Relaxed structures: W2B

In W2B, every B atom was replaced by C, Al, P or Ga. Each began in the structure of W2B, and the atoms and the lattice relaxed within its symmetry.

W2B (I4/mcm), relaxed in TM (VASP):
{"group": "I4/mcm", "cell": {"a": 5.554, "c": 4.758}, "sites": [["B", "4a", 0, 0, 0.25], ["W", "8h", 0.1699, 0.3301, 0.5]]}

W2B (I4/mcm), relaxed in HSE12s (our DFT code):
{"group": "I4/mcm", "cell": {"a": 5.546, "c": 4.734}, "sites": [["B", "4a", 0, 0, 0.25], ["W", "8h", 0.1701, 0.3299, 0.5]]}

W2B (I4/mcm), relaxed in optB88-vdW (CP2K):
{"group": "I4/mcm", "cell": {"a": 5.572, "c": 4.805}, "sites": [["B", "4a", 0, 0, 0.25], ["W", "8h", 0.1704, 0.3296, 0.5]]}

W2C (I4/mcm), unstable to distortion according to a learned potential, relaxed in PBEsol (our DFT code):
{"group": "I4/mcm", "cell": {"a": 5.258, "c": 5.101}, "sites": [["C", "4a", 0, 0, 0.25], ["W", "8h", 0.1774, 0.3226, 0.5]]}

W2C (I4/mcm), unstable to distortion according to a learned potential, relaxed in TM (VASP):
{"group": "I4/mcm", "cell": {"a": 5.283, "c": 5.109}, "sites": [["C", "4a", 0, 0, 0.25], ["W", "8h", 0.1772, 0.3228, 0.5]]}

W2C (I4/mcm), unstable to distortion according to a learned potential, relaxed in HSE06 (our DFT code):
{"group": "I4/mcm", "cell": {"a": 5.246, "c": 5.141}, "sites": [["C", "4a", 0, 0, 0.25], ["W", "8h", 0.1778, 0.3222, 0.5]]}

W2C (I4/mcm), unstable to distortion according to a learned potential, relaxed in HSE12s (our DFT code):
{"group": "I4/mcm", "cell": {"a": 5.234, "c": 5.136}, "sites": [["C", "4a", 0, 0, 0.25], ["W", "8h", 0.1778, 0.3222, 0.5]]}

W2Al (I4/mcm), relaxed in LDA (GPAW):
{"group": "I4/mcm", "cell": {"a": 6.003, "c": 4.929}, "sites": [["Al", "4a", 0, 0, 0.25], ["W", "8h", 0.1549, 0.3451, 0.5]]}

W2Al (I4/mcm), relaxed in TM (VASP):
{"group": "I4/mcm", "cell": {"a": 6.057, "c": 4.963}, "sites": [["Al", "4a", 0, 0, 0.25], ["W", "8h", 0.1562, 0.3438, 0.5]]}

W2Al (I4/mcm), relaxed in HSE12s (our DFT code):
{"group": "I4/mcm", "cell": {"a": 6.039, "c": 4.961}, "sites": [["Al", "4a", 0, 0, 0.25], ["W", "8h", 0.1563, 0.3437, 0.5]]}

W2Al (I4/mcm), relaxed in optB88-vdW (CP2K):
{"group": "I4/mcm", "cell": {"a": 6.097, "c": 4.996}, "sites": [["Al", "4a", 0, 0, 0.25], ["W", "8h", 0.155, 0.345, 0.5]]}

W2P (I4/mcm), relaxed in PBEsol (our DFT code):
{"group": "I4/mcm", "cell": {"a": 5.705, "c": 5.152}, "sites": [["P", "4a", 0, 0, 0.25], ["W", "8h", 0.1683, 0.3317, 0.5]]}

W2P (I4/mcm), relaxed in r2SCAN (our DFT code):
{"group": "I4/mcm", "cell": {"a": 5.713, "c": 5.181}, "sites": [["P", "4a", 0, 0, 0.25], ["W", "8h", 0.1689, 0.3311, 0.5]]}

W2P (I4/mcm), relaxed in TM (VASP):
{"group": "I4/mcm", "cell": {"a": 5.729, "c": 5.122}, "sites": [["P", "4a", 0, 0, 0.25], ["W", "8h", 0.1679, 0.3321, 0.5]]}

W2P (I4/mcm), relaxed in HSE06 (our DFT code):
{"group": "I4/mcm", "cell": {"a": 5.677, "c": 5.225}, "sites": [["P", "4a", 0, 0, 0.25], ["W", "8h", 0.1702, 0.3298, 0.5]]}

W2P (I4/mcm), relaxed in HSE12s (our DFT code):
{"group": "I4/mcm", "cell": {"a": 5.667, "c": 5.207}, "sites": [["P", "4a", 0, 0, 0.25], ["W", "8h", 0.1702, 0.3298, 0.5]]}

W2Ga (I4/mcm), relaxed in PBEsol (our DFT code):
{"group": "I4/mcm", "cell": {"a": 6.049, "c": 4.942}, "sites": [["Ga", "4a", 0, 0, 0.25], ["W", "8h", 0.1524, 0.3476, 0.5]]}

W2Ga (I4/mcm), relaxed in r2SCAN (our DFT code):
{"group": "I4/mcm", "cell": {"a": 6.066, "c": 4.967}, "sites": [["Ga", "4a", 0, 0, 0.25], ["W", "8h", 0.1528, 0.3472, 0.5]]}

W2Ga (I4/mcm), relaxed in TM (VASP):
{"group": "I4/mcm", "cell": {"a": 6.063, "c": 4.953}, "sites": [["Ga", "4a", 0, 0, 0.25], ["W", "8h", 0.1533, 0.3467, 0.5]]}

W2Ga (I4/mcm), relaxed in HSE06 (our DFT code):
{"group": "I4/mcm", "cell": {"a": 6.058, "c": 4.962}, "sites": [["Ga", "4a", 0, 0, 0.25], ["W", "8h", 0.1532, 0.3468, 0.5]]}

W2Ga (I4/mcm), relaxed in HSE12s (our DFT code):
{"group": "I4/mcm", "cell": {"a": 6.049, "c": 4.957}, "sites": [["Ga", "4a", 0, 0, 0.25], ["W", "8h", 0.153, 0.347, 0.5]]}

W2P (I4/mcm), held on the lattice of W2B, relaxed in PBEsol (our DFT code):
{"group": "I4/mcm", "cell": {"a": 5.536, "c": 4.751}, "sites": [["P", "4a", 0, 0, 0.25], ["W", "8h", 0.1629, 0.3371, 0.5]]}

W2P (I4/mcm), held on the lattice of W2B, relaxed in r2SCAN (our DFT code):
{"group": "I4/mcm", "cell": {"a": 5.56, "c": 4.761}, "sites": [["P", "4a", 0, 0, 0.25], ["W", "8h", 0.163, 0.337, 0.5]]}

W2P (I4/mcm), held on the lattice of W2B, relaxed in TM (VASP):
{"group": "I4/mcm", "cell": {"a": 5.554, "c": 4.758}, "sites": [["P", "4a", 0, 0, 0.25], ["W", "8h", 0.1633, 0.3367, 0.5]]}

W2P (I4/mcm), held on the lattice of W2B, relaxed in HSE06 (our DFT code):
{"group": "I4/mcm", "cell": {"a": 5.554, "c": 4.744}, "sites": [["P", "4a", 0, 0, 0.25], ["W", "8h", 0.1627, 0.3373, 0.5]]}

W2P (I4/mcm), held on the lattice of W2B, relaxed in HSE12s (our DFT code):
{"group": "I4/mcm", "cell": {"a": 5.546, "c": 4.734}, "sites": [["P", "4a", 0, 0, 0.25], ["W", "8h", 0.1628, 0.3372, 0.5]]}
